Relaxed structures: VMnB2

Films of VMnB2 with (010) faces were cut to different thicknesses. Each has the bulk's composition, and bare surfaces. Indices refer to the conventional cell of the ordered crystal (Amm2). The in-plane lattice was held at the bulk's, and all atoms relaxed.

The (010) surface of VMnB2 (Amm2), 4.5 Å film, spin-polarized, relaxed in PBEsol (doubtful):
12
Lattice="2.9217 0 0 0 7.7293 0 0 0 15.9867" pbc="T T F"
B 1.461 0.407 6.567
Mn 1.461 2.769 6.599
V 0 5.019 6.553
B 0 7.249 6.559
V 0 1.123 7.993
B 0 3.367 7.993
B 1.461 4.412 7.993
Mn 1.461 6.585 7.993
B 1.461 0.407 9.419
Mn 1.461 2.769 9.387
V 0 5.019 9.434
B 0 7.249 9.428

The (010) surface of VMnB2 (Amm2), 6.0 Å film, spin-polarized, relaxed in PBEsol:
16
Lattice="2.9217 0 0 0 7.7293 0 0 0 17.48" pbc="T T F"
B 1.461 0.377 6.558
Mn 1.461 2.695 6.605
V 0 5.067 6.553
B 0 7.217 6.588
B 0 3.389 7.947
V 0 1.129 7.976
B 1.461 4.409 7.96
Mn 1.461 6.634 8.073
Mn 1.461 2.769 9.407
B 1.461 0.544 9.52
V 0 4.994 9.504
B 0 7.254 9.533
V 0 1.203 10.927
B 0 3.352 10.892
B 1.461 4.242 10.922
Mn 1.461 6.559 10.875
